Relaxed structures: W3Ge2Si4

One point defect at a time was put into W3Ge2Si4: Si vacancy (next to 2 Ge, 3 Si and 5 W); Ge-on-W antisite (next to 2 Ge and 8 Si); W vacancy (next to 4 Ge and 6 Si). The perfect cell has 27 atoms. Its lattice was held, and the atoms relaxed.

A neutral Si vacancy (next to 2 Ge, 3 Si and 5 W) in W3Ge2Si4 (Fmm2), 27-atom cell, relaxed in PBE (GPAW):
{"group": "Fmm2", "cell": {"a": 13.874, "b": 13.875, "c": 8.009}, "sites": [["Ge", "8c", 0, 0.1575, 0.8281], ["Ge", "16e", 0.1668, 0.1679, 0.3316], ["Si", "4a", 0, 0, 0.3559], ["Si", "8c", 0, 0.1655, 0.1663], ["Si", "8d", 0.1628, 0, 0.8343], ["Si", "8d", 0.1662, 0, 0.1672], ["Si", "16e", 0.1631, 0.1606, 0.6624], ["W", "4a", 0, 0, 0.0181], ["W", "8c", 0, 0.1717, 0.4966], ["W", "8d", 0.1721, 0, 0.4991], ["W", "16e", 0.1675, 0.1662, 0.0008]]}

A neutral Ge-on-W antisite (next to 2 Ge and 8 Si) in W3Ge2Si4 (Fmm2), 27-atom cell, relaxed in PBE (GPAW):
{"group": "Fmm2", "cell": {"a": 13.874, "b": 13.875, "c": 8.009}, "sites": [["Ge", "4a", 0, 0, 0.0036], ["Ge", "8c", 0, 0.1708, 0.8323], ["Ge", "16e", 0.1663, 0.1672, 0.3327], ["Si", "4a", 0, 0, 0.3413], ["Si", "4a", 0, 0, 0.6578], ["Si", "8c", 0, 0.1698, 0.1641], ["Si", "8d", 0.172, 0, 0.1648], ["Si", "8d", 0.1727, 0, 0.8353], ["Si", "16e", 0.1662, 0.164, 0.6644], ["W", "8c", 0, 0.1649, 0.5011], ["W", "8d", 0.1657, 0, 0.5042], ["W", "16e", 0.1676, 0.1659, 0.0012]]}

A neutral W vacancy (next to 4 Ge and 6 Si) in W3Ge2Si4 (Fmm2), 27-atom cell, relaxed in PBE (GPAW):
26
Lattice="0 0 8.009 -6.9368 0 4.0045 0 -6.9374 -4.0045" pbc="T T T"
Si -4.613 -6.927 -1.321
Si -0.011 -6.927 -1.321
Ge -0.002 -2.33 -1.341
W -2.312 -6.914 0.023
W -4.607 -4.643 0.006
W -0.018 -4.643 0.006
W -2.312 -2.321 0.01
Si -2.312 -4.651 1.215
Si -4.623 -6.923 1.321
Si -0.001 -6.923 1.321
Si -6.854 -4.656 1.317
Si -0.008 -2.287 1.324
Si -2.312 -6.923 2.727
Ge -4.489 -4.621 2.747
Ge -0.136 -4.621 2.747
Ge -2.312 -2.394 2.723
W -4.636 -2.278 4.014
W -6.933 -0.008 4.03
Si -4.707 -4.656 5.322
Si -2.312 -2.235 5.302
Ge -2.312 -4.612 6.567
Ge -4.622 -2.33 6.668
W -6.925 -2.278 8.019
W -4.629 -0.008 8.034
Si -4.617 -2.287 9.333
Si -2.312 -0.022 9.29
